Relaxed structures: NiTi2

One point defect at a time was put into NiTi2: Ti vacancy; Ni-on-Ti antisite; Ni vacancy. The perfect cell has 24 atoms. Its lattice was held, and the atoms relaxed.

NiTi2 (Fm-3m), relaxed in PW91 (VASP):
{"group": "Fm-3m", "cell": {"a": 5.843}, "sites": [["Ni", "4a", 0, 0, 0], ["Ti", "8c", 0.25, 0.25, 0.25]]}

A neutral Ti vacancy in NiTi2 (Fm-3m), 24-atom cell, relaxed in PBEsol (Quantum ESPRESSO):
{"group": "F-43m", "cell": {"a": 11.543}, "sites": [["Ni", "16e", 0.1231, 0.1231, 0.6231], ["Ni", "16e", 0.1305, 0.1305, 0.1305], ["Ti", "4b", 0, 0, 0.5], ["Ti", "4c", 0.25, 0.25, 0.25], ["Ti", "4d", 0.25, 0.25, 0.75], ["Ti", "24f", 0, 0, 0.2337], ["Ti", "24g", 0.0036, 0.25, 0.75]]}

A neutral Ni-on-Ti antisite in NiTi2 (Fm-3m), 24-atom cell, relaxed in PBEsol (Quantum ESPRESSO):
{"group": "F-43m", "cell": {"a": 11.543}, "sites": [["Ni", "4a", 0, 0, 0], ["Ni", "16e", 0.1237, 0.1237, 0.6237], ["Ni", "16e", 0.1305, 0.1305, 0.1305], ["Ti", "4b", 0, 0, 0.5], ["Ti", "4c", 0.25, 0.25, 0.25], ["Ti", "4d", 0.25, 0.25, 0.75], ["Ti", "24f", 0, 0, 0.2307], ["Ti", "24g", 0.0021, 0.25, 0.75]]}

A neutral Ni vacancy in NiTi2 (Fm-3m), 24-atom cell, relaxed in PBEsol (Quantum ESPRESSO):
{"group": "Fm-3m", "cell": {"a": 11.543}, "sites": [["Ni", "4b", 0, 0, 0.5], ["Ni", "24d", 0, 0.25, 0.25], ["Ti", "32f", 0.1204, 0.1204, 0.1204], ["Ti", "32f", 0.1266, 0.1266, 0.3734]]}

A neutral Ni vacancy in NiTi2 (Fm-3m), 24-atom cell, relaxed in PW91 (VASP):
{"group": "Fm-3m", "cell": {"a": 11.687}, "sites": [["Ni", "4b", 0, 0, 0.5], ["Ni", "24d", 0, 0.25, 0.25], ["Ti", "32f", 0.1203, 0.1203, 0.1203], ["Ti", "32f", 0.1266, 0.1266, 0.3734]]}
